Crystal record: Rb2PdCdHgCl8 (Cm)

This crystal was built from Rb2PdHg2Cl8 (C2/m) by replacing 50% of the Hg by Cd in an ordered pattern.

The geometry is from r2SCAN (our DFT code, 500 eV cutoff) under symmetry constraints. Single-point runs followed with the hybrid HSE06 (VASP). Values from PBEsol (our DFT code) follow a separate relaxation.

Computing times, on virtual CPUs of a shared AMD EPYC server
Method | k-points | One run
r2SCAN (our DFT code) | 4×4×3 | 2.1 min on 1 CPU
PBEsol (our DFT code) | 4×4×3 | 56 s on 1 CPU
r2SCAN+D3(BJ)-ATM (our DFT code) | 4×4×3 | 51 s on 1 CPU
mBEEF (VASP) | 4×4×3 | not given
RS-DDH (VASP) | 2×2×2 | not given
HSE06 (VASP) | 2×2×2 | not given
One run is the wall time to compute the 13-atom cell from scratch, at fixed geometry with those k-points, plus any analysis of its bands, orbitals and charges, which differs between methods. One run of RS-DDH (VASP) leaves out the run for its permittivity.

A machine-learned potential finds that this structure, once disturbed, distorts and gains at least 6 meV per atom. Spin-orbit coupling is left out of the properties listed below, though the crystal holds Hg.

data_Rb2PdCdHgCl8
_symmetry_space_group_name_H-M 'Cm'
_symmetry_Int_Tables_number 8
_cell_length_a 11.646
_cell_length_b 6.781
_cell_length_c 9.574
_cell_angle_alpha 90
_cell_angle_beta 108.45
_cell_angle_gamma 90
loop_
_atom_site_label
_atom_site_fract_x
_atom_site_fract_y
_atom_site_fract_z
Cl1 0.0852 0 0.6725
Cl2 0.9092 0 0.301
Cl3 0.3465 0 0.5087
Cl4 0.6569 0 0.4995
Cl5 0.128 0.237 0.1504
Cl6 0.3738 0.2622 0.8659
Rb1 0.3914 0 0.1774
Rb2 0.6071 0 0.8278
Pd1 0.9999 0 0.0061
Cd1 0.1301 0 0.39
Hg1 0.8701 0 0.5844

At 0 K, r2SCAN finds it unstable, with imaginary vibration at the zone centre (down to 35i cm⁻¹).

Property | r2SCAN | HSE06 | PBEsol
Band gap (eV) | 2.02 | 3.35 | 1.82
Formation energy (eV/atom) | −1.372 | n/a | −1.184
Volume per atom (Å³) | 27.59 | n/a | 26.76
Harmonic-mean electron mass (m_e) | 2.754 | n/a | n/a

In r2SCAN the gap is nearly direct; the valence edge is mainly Pd d and Cl p; the conduction edge is mainly Cl p and Pd d. The machine-learned potential PET-OMat-S disagrees on the volume per atom, giving 30.65 Å³. The hybrid RS-DDH in the program VASP disagrees on the band gap, giving 4.59 eV.